Relaxed structures: LiCaP

Films of LiCaP with (10-10) faces were cut to different thicknesses. Each has the bulk's composition, and bare surfaces. Indices refer to the conventional cell of the ordered crystal (P-62m). The in-plane lattice was held at the bulk's, and all atoms relaxed.

The (10-10) surface of LiCaP (P-62m), 6.0 Å film, relaxed in PBEsol (Quantum ESPRESSO):
9
Lattice="6.9029 0 0 0 4.1045 0 0 0 18.0569" pbc="T T F"
Ca 1.711 2.052 6.558
P 0.086 0 7.096
Li 4.477 0 7.674
Li 1.835 0 9.028
P 3.415 2.052 9.028
Ca 6.362 2.052 9.028
Li 4.477 0 10.383
P 0.086 0 10.961
Ca 1.711 2.052 11.499

The (10-10) surface of LiCaP (P-62m), 12.0 Å film, relaxed in PBEsol (Quantum ESPRESSO):
18
Lattice="6.9029 0 0 0 4.1045 0 0 0 24.0559" pbc="T T F"
Ca 1.714 2.052 6.568
P 0.093 0 7.146
Li 4.484 0 7.684
P 3.429 2.052 8.939
Li 1.836 0 9.024
Ca 6.354 2.052 9.039
Li 4.263 0 10.451
P 6.89 0 11.069
Ca 2 2.052 11.523
Ca 5.452 2.052 12.533
P 3.439 0 12.987
Li 0.812 0 13.605
Li 5.287 0 15.032
Ca 2.903 2.052 15.016
P 6.881 2.052 15.117
Li 1.033 0 16.372
P 3.544 0 16.91
Ca 5.165 2.052 17.487

The (10-10) surface of LiCaP (P-62m), 18.0 Å film, relaxed in PBEsol (Quantum ESPRESSO):
27
Lattice="6.9029 0 0 0 4.1045 0 0 0 30.0548" pbc="T T F"
Ca 1.724 2.052 6.579
P 0.099 0 7.148
Li 4.485 0 7.704
Li 1.832 0 9.041
P 3.43 2.052 8.966
Ca 6.359 2.052 9.042
Li 4.259 0 10.464
P 6.893 0 11.063
Ca 1.985 2.052 11.555
Ca 5.454 2.052 12.519
P 3.444 0 13.026
Li 0.814 0 13.614
Li 5.275 0 15.027
P 0.001 2.052 15.027
Ca 2.904 2.052 15.027
Li 0.814 0 16.441
P 3.444 0 17.029
Ca 5.454 2.052 17.536
Ca 1.985 2.052 18.499
P 6.893 0 18.992
Li 4.259 0 19.591
Li 1.832 0 21.014
Ca 6.359 2.052 21.013
P 3.43 2.052 21.089
Li 4.485 0 22.35
P 0.099 0 22.907
Ca 1.724 2.052 23.476
